Relaxed structures from a DFT study of Sb on Cu's site in Cu2O (Pn-3m)

They can include metastable forms and reference structures, such as a clean host or a free molecule. Learned potentials proposed many of the starting structures, and made any amorphous part.

A periodic cell (35 Cu, 18 O and 1 Sb atoms, charge +2), relaxed in DD-RSH-CAM:
54
Lattice="0 -4.2466 -8.4931 -8.4931 0 4.2466 -4.2466 8.4931 0" pbc="T T T"
O -3.2 1.121 -7.504
Cu -4.205 -2.133 -6.413
Cu -6.361 0.005 -6.37
Cu -2.167 0.055 -6.407
Cu -4.221 2.183 -6.436
Cu -6.309 4.253 -6.414
O -5.247 -1.042 -5.377
O -5.237 3.235 -5.356
O -1.142 -1.01 -5.318
O -9.535 3.254 -5.276
Cu -4.245 0.06 -4.311
Cu -10.624 2.199 -4.265
Cu -6.31 2.173 -4.289
Sb -8.473 -4.236 -4.241
Cu -2.144 -2.104 -4.243
Cu -6.213 -1.999 -4.152
Cu -8.462 0.032 -4.232
Cu -4.174 4.245 -4.235
Cu -8.432 4.278 -4.216
O -7.384 1.12 -3.23
O -3.241 1.124 -3.211
O -7.388 5.321 -3.138
O -7.247 -3.015 -3.008
Cu -2.264 -0.079 -2.238
Cu -4.325 6.242 -2.221
Cu -4.241 -2.109 -2.109
Cu -6.365 0.049 -2.139
Cu -8.437 2.119 -2.123
Cu -4.288 2.14 -2.113
Cu -6.359 4.219 -2.088
Cu -8.398 -1.977 -2.007
Cu -10.456 4.343 -1.989
O -5.465 7.289 -1.215
O -5.339 -1.046 -1.079
O -9.489 3.127 -1.022
O -5.336 3.144 -1.006
Cu -6.504 6.266 -0.08
Cu -8.548 0.013 0.001
Cu -4.279 -0.007 -0.01
Cu -10.611 2.125 0.007
Cu -2.078 2.068 0.026
Cu -4.252 4.233 -0.011
Cu -10.584 6.37 0.018
Cu -6.406 2.085 0.052
Cu -8.48 4.194 0.071
O -3.163 1.013 1.04
O -7.475 1.017 1.118
O -11.587 5.27 1.087
O -7.476 5.299 1.131
Cu -6.395 0.008 2.177
Cu -8.488 2.076 2.194
Cu -10.553 4.206 2.167
Cu -8.504 6.395 2.175
O -9.509 3.144 3.256

A periodic cell (35 Cu, 18 O and 1 Sb atoms, charge +1, net moment 1 μB), relaxed in DD-RSH-CAM:
54
Lattice="0 -4.2466 -8.4931 -8.4931 0 4.2466 -4.2466 8.4931 0" pbc="T T T"
O -3.183 1.067 -7.438
Cu -4.22 2.206 -6.452
Cu -4.24 -2.121 -6.384
Cu -2.151 0.038 -6.334
Cu -6.35 4.235 -6.344
O -5.255 -0.997 -5.366
O -1.12 -1.013 -5.261
O -9.518 3.201 -5.306
O -5.252 3.176 -5.3
Cu -4.245 0.109 -4.323
Cu -10.589 2.127 -4.25
Cu -6.326 2.109 -4.266
Cu -2.166 -2.114 -4.234
Cu -6.224 -1.962 -4.158
Cu -8.479 0 -4.245
Sb -12.728 4.241 -4.228
Cu -4.183 4.24 -4.246
Cu -8.467 4.254 -4.242
O -7.401 1.073 -3.212
O -3.231 1.151 -3.22
O -7.433 5.301 -3.163
O -7.216 -2.938 -2.974
Cu -2.26 -0.063 -2.265
Cu -4.306 6.245 -2.25
Cu -4.242 -2.094 -2.131
Cu -6.335 0.036 -2.139
Cu -8.45 2.103 -2.137
Cu -4.267 2.164 -2.107
Cu -6.383 4.226 -2.109
Cu -8.407 -1.974 -1.976
Cu -10.441 4.371 -2.016
O -5.505 7.247 -1.298
O -5.299 -1.028 -1.066
O -9.493 3.138 -1.059
O -5.325 3.179 -1.03
Cu -6.516 6.27 -0.126
Cu -8.522 0.032 0.04
Cu -4.26 0.006 0.02
Cu -2.017 1.981 0.038
Cu -10.596 2.148 -0.004
Cu -6.38 2.132 0.044
Cu -8.48 4.197 0.038
Cu -4.232 4.235 -0.005
Cu -10.558 6.384 0.012
O -3.195 1.04 1.09
O -7.424 1.061 1.104
O -11.584 5.278 1.052
O -7.466 5.297 1.09
Cu -10.579 4.205 2.136
Cu -6.373 4.266 2.112
Cu -8.481 6.384 2.14
Cu -8.49 2.085 2.191
Cu -6.453 0.004 2.251
O -9.562 3.154 3.233

A periodic cell (35 Cu, 18 O and 1 Sb atoms, net moment 2 μB), relaxed in DD-RSH-CAM:
54
Lattice="0 -4.2466 -8.4931 -8.4931 0 4.2466 -4.2466 8.4931 0" pbc="T T T"
O -3.17 1.054 -7.451
Cu -4.223 -2.13 -6.397
Cu -2.141 0.006 -6.367
Cu -4.229 2.174 -6.438
Cu -6.295 4.234 -6.424
O -5.242 -1.025 -5.372
O -1.121 -1.032 -5.266
O -9.555 3.203 -5.319
O -5.288 3.175 -5.308
Cu -4.244 0.07 -4.306
Cu -6.352 2.12 -4.263
Cu -10.666 2.183 -4.263
Cu -8.475 4.236 -4.263
Cu -4.208 4.222 -4.261
Sb -8.489 -4.244 -4.246
Cu -2.162 -2.14 -4.242
Cu -6.203 -1.985 -4.153
Cu -8.505 0.024 -4.249
Cu -2.122 2.122 -4.247
O -7.412 1.066 -3.209
O -3.24 1.127 -3.204
O -7.44 5.276 -3.178
O -7.192 -2.945 -2.956
Cu -4.337 6.23 -2.265
Cu -2.282 -0.098 -2.247
Cu -4.242 -2.124 -2.125
Cu -6.35 0.027 -2.13
Cu -8.459 2.094 -2.132
Cu -4.276 2.153 -2.115
Cu -6.38 4.22 -2.119
Cu -8.395 -1.98 -1.984
Cu -10.451 4.345 -1.999
O -5.537 7.197 -1.29
O -5.29 -1.03 -1.072
O -9.497 3.117 -1.042
O -5.321 3.183 -1.037
Cu -6.528 6.235 -0.096
Cu -8.526 0.026 0.012
Cu -4.255 0.01 0.013
Cu -6.382 2.127 0.014
Cu -2.066 2.068 0.013
Cu -4.227 4.226 0
Cu -10.57 6.388 -0.007
Cu -8.492 4.176 0.055
O -11.613 5.282 1.016
O -3.175 1.044 1.069
O -7.444 1.071 1.059
O -7.491 5.272 1.118
Cu -10.592 4.243 2.117
Cu -6.367 4.247 2.12
Cu -8.509 6.376 2.146
Cu -6.432 0.013 2.171
Cu -8.502 2.073 2.191
O -9.561 3.196 3.201

A periodic cell (35 Cu, 18 O and 1 Sb atoms, charge -1, net moment 1 μB), relaxed in DD-RSH-CAM:
54
Lattice="0 -4.2466 -8.4931 -8.4931 0 4.2466 -4.2466 8.4931 0" pbc="T T T"
O -3.125 0.997 -7.301
Cu -4.238 2.547 -6.728
Cu -4.174 -2.109 -6.384
Cu -6.359 0.023 -6.379
Cu -2.091 -0.067 -6.275
Cu -6.326 4.186 -6.278
O -5.213 -0.985 -5.394
O -9.611 3.148 -5.303
O -1.071 -1.106 -5.181
O -5.328 3.091 -5.156
Cu -4.231 0.105 -4.305
Cu -8.536 4.186 -4.264
Cu -2.172 -2.211 -4.219
Cu -6.186 -1.943 -4.197
Cu -8.524 -0.029 -4.244
Cu -10.65 2.091 -4.191
Cu -4.241 4.206 -4.22
Cu -6.402 2.057 -4.146
O -3.224 1.168 -3.212
O -7.515 5.239 -3.182
O -7.46 0.971 -3.138
O -7.173 -2.896 -3
Cu -2.287 -0.073 -2.272
Cu -4.342 6.257 -2.255
Cu -6.333 0.004 -2.063
Cu -8.484 2.078 -2.107
Cu -4.231 2.212 -2.112
Cu -6.386 4.242 -2.13
Cu -8.495 6.37 -2.11
Cu -8.387 -2.012 -1.989
Cu -10.494 4.361 -2.047
O -5.588 7.197 -1.315
O -9.517 3.164 -1.068
O -5.231 -1.016 -1.016
O -5.238 3.298 -1.045
Cu -6.291 2.186 -0.059
Cu -6.522 6.255 -0.066
Cu -8.46 0.017 0.009
Cu -1.98 2.013 0.031
Cu -10.611 2.163 -0.016
Cu -8.5 4.215 0.032
Cu -10.563 6.413 0.013
Cu -4.198 0.025 0.069
Cu -4.162 4.268 0.07
O -7.357 1.128 0.943
O -11.63 5.304 1.007
O -3.107 1.044 1.12
O -7.497 5.283 1.129
Cu -6.433 0.022 2.143
Cu -8.462 2.119 2.094
Cu -10.622 4.268 2.126
Cu -8.529 6.36 2.17
O -9.581 3.192 3.166
Sb -8.495 0.065 4.168

A periodic cell (36 Cu and 18 O atoms), relaxed in HSE06:
54
Lattice="0 -4.2466 -8.4931 -8.4931 0 4.2466 -4.2466 8.4931 0" pbc="T T T"
O -3.167 1.031 -7.395
Cu -4.223 -2.122 -6.365
Cu -2.11 -0.04 -6.337
Cu -4.241 2.084 -6.339
Cu -6.352 4.209 -6.334
O -5.306 -1.057 -5.329
O -1.05 -1.105 -5.276
O -5.315 3.124 -5.268
O -9.597 3.168 -5.326
Cu -6.367 -2.121 -4.268
Cu -8.528 -0.032 -4.262
Cu -8.537 4.224 -4.257
Cu -2.137 -2.158 -4.233
Cu -4.247 -0.005 -4.249
Cu -10.629 2.104 -4.24
Cu -6.398 2.07 -4.223
Cu -2.132 2.114 -4.243
Cu -12.734 4.241 -4.246
Cu -4.253 4.228 -4.243
O -7.423 -3.179 -3.2
O -7.474 1.013 -3.174
O -3.184 1.048 -3.174
O -7.475 5.283 -3.192
Cu -8.483 -2.143 -2.116
Cu -4.252 -2.121 -2.123
Cu -6.372 -0.009 -2.116
Cu -2.118 -0.011 -2.11
Cu -8.52 2.097 -2.119
Cu -4.24 2.13 -2.129
Cu -10.622 4.243 -2.137
Cu -6.389 4.247 -2.132
Cu -4.251 6.375 -2.135
O -5.276 -1.033 -1.054
O -9.572 3.177 -1.068
O -5.296 3.211 -1.081
O -5.304 7.418 -1.051
Cu -8.483 -0.008 0.004
Cu -4.209 0.013 0.022
Cu -6.355 2.149 -0.02
Cu -2.114 2.111 0
Cu -8.508 4.245 -0.01
Cu -4.234 4.247 0.009
Cu -10.603 6.393 -0.015
Cu -6.375 6.368 0.008
O -7.421 1.089 1.035
O -11.684 5.331 1.027
O -3.141 1.055 1.099
O -7.449 5.308 1.059
Cu -6.382 0.009 2.105
Cu -8.504 2.131 2.095
Cu -6.38 4.246 2.11
Cu -10.639 4.255 2.091
Cu -8.522 6.361 2.115
O -9.589 3.175 3.145

A periodic cell (36 Cu and 18 O atoms), relaxed in DD-RSH-CAM:
54
Lattice="0 -4.2466 -8.4931 -8.4931 0 4.2466 -4.2466 8.4931 0" pbc="T T T"
O -3.159 1.055 -7.379
Cu -4.221 -2.109 -6.364
Cu -6.366 0.008 -6.372
Cu -2.107 -0.025 -6.322
Cu -4.241 2.109 -6.33
Cu -6.362 4.231 -6.336
O -1.052 -1.099 -5.267
O -5.295 -1.048 -5.318
O -9.597 3.177 -5.328
O -5.31 3.153 -5.266
Cu -6.364 -2.115 -4.262
Cu -8.51 -0.025 -4.251
Cu -8.536 4.229 -4.258
Cu -2.14 -2.152 -4.224
Cu -4.24 0.02 -4.249
Cu -10.624 2.115 -4.231
Cu -6.386 2.092 -4.217
Cu -4.243 4.243 -4.234
O -7.43 -3.174 -3.197
O -7.454 1.024 -3.169
O -3.18 1.078 -3.177
O -7.475 5.284 -3.188
Cu -8.488 -2.136 -2.11
Cu -4.251 -2.12 -2.122
Cu -6.363 -0.005 -2.11
Cu -2.12 0.008 -2.119
Cu -8.502 2.108 -2.118
Cu -4.231 2.159 -2.126
Cu -10.619 4.254 -2.135
Cu -6.379 4.261 -2.127
Cu -4.243 6.38 -2.13
O -5.274 -1.035 -1.052
O -9.555 3.194 -1.073
O -5.28 3.236 -1.068
O -5.309 7.428 -1.06
Cu -8.482 0 0.004
Cu -4.212 0.017 0.017
Cu -10.614 2.137 -0.001
Cu -2.107 2.121 0.001
Cu -6.344 2.162 -0.021
Cu -8.495 4.251 0
Cu -4.219 4.269 0.023
Cu -10.597 6.393 -0.007
Cu -6.371 6.375 0.011
O -7.415 1.097 1.029
O -11.671 5.333 1.045
O -3.15 1.067 1.087
O -7.437 5.314 1.069
Cu -6.377 0.017 2.097
Cu -8.488 2.136 2.097
Cu -10.619 4.259 2.105
Cu -8.517 6.364 2.122
O -9.567 3.178 3.158
Cu -8.492 0.001 4.243

A periodic cell (35 Cu, 18 O and 1 Sb atoms, charge -2), relaxed in DD-RSH-CAM:
54
Lattice="0 -4.2466 -8.4931 -8.4931 0 4.2466 -4.2466 8.4931 0" pbc="T T T"
O -3.176 0.959 -7.389
Cu -4.068 2.562 -6.613
Cu -4.3 -2.11 -6.335
Cu -2.149 -0.077 -6.316
Cu -6.362 4.173 -6.244
O -5.389 -1.018 -5.373
O -9.487 3.064 -5.316
O -1.112 -1.072 -5.196
O -5.374 2.998 -5.162
Cu -8.604 -0.107 -4.376
Cu -4.305 0.028 -4.317
Cu -2.131 2.061 -4.288
Cu -4.337 4.204 -4.258
Cu -2.193 -2.142 -4.189
Cu -6.443 1.929 -4.173
Cu -10.601 2.021 -4.243
Cu -8.502 4.167 -4.239
Sb -8.215 -3.977 -4.063
Cu -6.204 -1.958 -4.015
O -7.51 0.802 -3.209
O -3.241 1.061 -3.237
O -7.504 5.274 -3.159
O -6.866 -2.52 -2.399
Cu -8.876 -2.278 -2.269
Cu -2.17 0.025 -2.171
Cu -8.486 1.933 -2.161
Cu -4.252 2.134 -2.151
Cu -4.285 6.444 -2.198
Cu -4.197 -2.068 -2.058
Cu -6.337 -0.066 -2.065
Cu -6.388 4.242 -2.14
Cu -10.407 4.36 -1.913
O -9.466 3.021 -1.075
O -5.286 3.219 -1.097
O -5.313 7.512 -1.108
O -5.135 -0.927 -0.946
Cu -6.324 2.113 -0.06
Cu -8.445 4.162 -0.056
Cu -6.358 6.41 -0.082
Cu -10.599 6.465 -0.064
Cu -8.466 -0.011 0.008
Cu -2.046 2.1 -0.023
Cu -4.214 4.215 0.001
Cu -4.147 0.102 0.141
O -7.415 5.313 0.934
O -11.782 5.409 0.907
O -7.366 1.058 0.998
O -3.138 1.122 1.217
Cu -10.721 4.348 1.949
Cu -8.514 2.107 2.027
Cu -6.411 4.263 2.032
Cu -8.449 6.326 2.056
Cu -6.372 -0.008 2.208
O -9.687 3.234 2.94

A periodic cell (35 Cu, 18 O and 1 Sb atoms, charge +1, net moment 1 μB), relaxed in DD-RSH-CAM:
54
Lattice="0 -4.2466 -8.4931 -8.4931 0 4.2466 -4.2466 8.4931 0" pbc="T T T"
O -3.178 1.093 -7.48
Cu -6.286 4.243 -6.498
Cu -4.259 -2.138 -6.386
Cu -6.366 -0.02 -6.359
Cu -2.161 0.041 -6.383
Cu -4.25 2.162 -6.437
O -5.316 3.185 -5.35
O -5.274 -1.051 -5.336
O -1.156 -1.032 -5.298
O -9.545 3.207 -5.336
Cu -2.182 -2.138 -4.258
Cu -4.259 0.049 -4.284
Cu -6.36 2.115 -4.291
Cu -10.723 2.265 -4.285
Cu -8.48 4.241 -4.266
Cu -4.218 4.215 -4.287
Cu -8.507 0.012 -4.242
Cu -2.143 2.099 -4.242
Cu -6.224 -2.023 -4.12
O -7.414 1.068 -3.217
O -3.247 1.108 -3.188
O -7.441 5.274 -3.18
O -7.234 -3.001 -2.948
Cu -4.333 6.22 -2.27
Cu -2.298 -0.125 -2.231
Cu -6.357 0.02 -2.138
Cu -8.473 2.083 -2.14
Cu -4.289 2.144 -2.109
Cu -6.404 4.211 -2.107
Cu -8.498 6.341 -2.116
Cu -8.433 -1.998 -1.996
Cu -10.479 4.309 -1.982
O -5.524 7.184 -1.273
O -5.307 -1.055 -1.083
O -9.509 3.095 -1.026
O -5.339 3.174 -1.034
Cu -6.516 6.208 -0.088
Cu -8.557 0.006 0
Cu -4.273 -0.008 -0.005
Sb -0.011 0.006 -0.019
Cu -6.414 2.138 0.02
Cu -2.151 2.12 0.004
Cu -4.261 4.246 -0.002
Cu -10.574 6.36 -0.012
Cu -8.494 4.138 0.076
O -11.62 5.26 1.014
O -3.221 1.045 1.06
O -7.488 1.071 1.054
O -7.485 5.244 1.12
Cu -6.39 0.011 2.097
Cu -10.589 4.208 2.087
Cu -8.5 6.368 2.137
Cu -8.52 2.041 2.206
O -9.556 3.18 3.192
